Relaxed structures: ScPS4

Biaxial strain was applied to ScPS4 in the (001) plane. Positive strain is tensile. The atoms and the rest of the lattice relaxed, so that the only stress is the imposed one.

ScPS4 (P-1), relaxed in r2SCAN+D3(BJ) (VASP):
{"group": "P-1", "cell": {"a": 6.187, "b": 6.433, "c": 6.642, "alpha": 85.76, "beta": 88.6, "gamma": 81.69}, "sites": [["P", "2i", 0.3089, 0.7648, 0.8073], ["S", "2i", 0.0842, 0.0279, 0.7438], ["S", "2i", 0.1161, 0.536, 0.7805], ["S", "2i", 0.4019, 0.7807, 0.0992], ["S", "2i", 0.4241, 0.2615, 0.3695], ["Sc", "2i", 0.2058, 0.1973, 0.0651]]}

ScPS4 (P-1), relaxed in rev-vdW-DF2 (VASP):
{"group": "P-1", "cell": {"a": 6.203, "b": 6.434, "c": 6.608, "alpha": 85.26, "beta": 88.66, "gamma": 81.35}, "sites": [["P", "2i", 0.3096, 0.7658, 0.8063], ["S", "2i", 0.0805, 0.032, 0.7419], ["S", "2i", 0.1146, 0.5361, 0.7786], ["S", "2i", 0.4033, 0.7807, 0.1029], ["S", "2i", 0.4209, 0.2612, 0.3724], ["Sc", "2i", 0.2051, 0.1966, 0.0652]]}

ScPS4 (P-1), -0.75% biaxial strain in the (001) plane, relaxed in r2SCAN+D3(BJ) (VASP):
{"group": "P-1", "cell": {"a": 6.141, "b": 6.385, "c": 6.676, "alpha": 85.93, "beta": 88.82, "gamma": 81.69}, "sites": [["P", "2i", 0.3078, 0.7639, 0.8053], ["S", "2i", 0.0814, 0.0287, 0.7439], ["S", "2i", 0.114, 0.533, 0.7782], ["S", "2i", 0.4014, 0.7785, 0.0965], ["S", "2i", 0.4243, 0.2612, 0.3704], ["Sc", "2i", 0.2058, 0.1985, 0.0646]]}

ScPS4 (P-1), -0.75% biaxial strain in the (001) plane, relaxed in rev-vdW-DF2 (VASP):
{"group": "P-1", "cell": {"a": 6.156, "b": 6.386, "c": 6.643, "alpha": 85.44, "beta": 88.91, "gamma": 81.35}, "sites": [["P", "2i", 0.3085, 0.765, 0.8042], ["S", "2i", 0.0775, 0.0328, 0.7421], ["S", "2i", 0.1125, 0.5332, 0.7763], ["S", "2i", 0.4029, 0.7784, 0.1], ["S", "2i", 0.4212, 0.261, 0.3733], ["Sc", "2i", 0.2051, 0.1978, 0.0647]]}

ScPS4 (P-1), -1.5% biaxial strain in the (001) plane, relaxed in r2SCAN+D3(BJ) (VASP):
{"group": "P-1", "cell": {"a": 6.095, "b": 6.337, "c": 6.713, "alpha": 86.11, "beta": 89.07, "gamma": 81.69}, "sites": [["P", "2i", 0.3068, 0.7629, 0.8033], ["S", "2i", 0.0785, 0.0293, 0.7439], ["S", "2i", 0.112, 0.5299, 0.7761], ["S", "2i", 0.4009, 0.7763, 0.0937], ["S", "2i", 0.4245, 0.2612, 0.3712], ["Sc", "2i", 0.2057, 0.1996, 0.0641]]}

ScPS4 (P-1), -1.5% biaxial strain in the (001) plane, relaxed in rev-vdW-DF2 (VASP):
{"group": "P-1", "cell": {"a": 6.11, "b": 6.337, "c": 6.68, "alpha": 85.65, "beta": 89.18, "gamma": 81.35}, "sites": [["P", "2i", 0.3074, 0.764, 0.8022], ["S", "2i", 0.0744, 0.0335, 0.7422], ["S", "2i", 0.1105, 0.5301, 0.7741], ["S", "2i", 0.4024, 0.7763, 0.0971], ["S", "2i", 0.4214, 0.2608, 0.3741], ["Sc", "2i", 0.2051, 0.1991, 0.0641]]}

ScPS4 (P-1), -2.25% biaxial strain in the (001) plane, relaxed in r2SCAN+D3(BJ) (VASP):
{"group": "P-1", "cell": {"a": 6.048, "b": 6.288, "c": 6.751, "alpha": 86.3, "beta": 89.34, "gamma": 81.69}, "sites": [["P", "2i", 0.3058, 0.762, 0.8014], ["S", "2i", 0.0755, 0.0299, 0.7439], ["S", "2i", 0.1101, 0.5268, 0.7742], ["S", "2i", 0.4003, 0.7743, 0.091], ["S", "2i", 0.4247, 0.261, 0.3718], ["Sc", "2i", 0.2055, 0.201, 0.0635]]}

ScPS4 (P-1), -2.25% biaxial strain in the (001) plane, relaxed in rev-vdW-DF2 (VASP):
{"group": "P-1", "cell": {"a": 6.063, "b": 6.289, "c": 6.72, "alpha": 85.88, "beta": 89.46, "gamma": 81.35}, "sites": [["P", "2i", 0.3063, 0.7631, 0.8002], ["S", "2i", 0.0712, 0.0339, 0.7422], ["S", "2i", 0.1086, 0.5268, 0.7722], ["S", "2i", 0.4019, 0.7742, 0.0943], ["S", "2i", 0.4217, 0.2607, 0.3748], ["Sc", "2i", 0.2049, 0.2004, 0.0634]]}

ScPS4 (P-1), -2.25% biaxial strain in the (001) plane, other dimensions held, relaxed in r2SCAN+D3(BJ) (VASP):
{"group": "P-1", "cell": {"a": 6.048, "b": 6.288, "c": 6.64, "alpha": 85.88, "beta": 88.62, "gamma": 81.7}, "sites": [["P", "2i", 0.3077, 0.7627, 0.7998], ["S", "2i", 0.0787, 0.0313, 0.7411], ["S", "2i", 0.1119, 0.5285, 0.7712], ["S", "2i", 0.3991, 0.7737, 0.0941], ["S", "2i", 0.4207, 0.2607, 0.3765], ["Sc", "2i", 0.2053, 0.2006, 0.0643]]}

ScPS4 (P-1), -2.25% biaxial strain in the (001) plane, other dimensions held, relaxed in rev-vdW-DF2 (VASP):
{"group": "P-1", "cell": {"a": 6.063, "b": 6.289, "c": 6.607, "alpha": 85.37, "beta": 88.69, "gamma": 81.35}, "sites": [["P", "2i", 0.3084, 0.7641, 0.7986], ["S", "2i", 0.0746, 0.0356, 0.7394], ["S", "2i", 0.1105, 0.5288, 0.7692], ["S", "2i", 0.4006, 0.7736, 0.0976], ["S", "2i", 0.4176, 0.2603, 0.3796], ["Sc", "2i", 0.2047, 0.2, 0.0643]]}
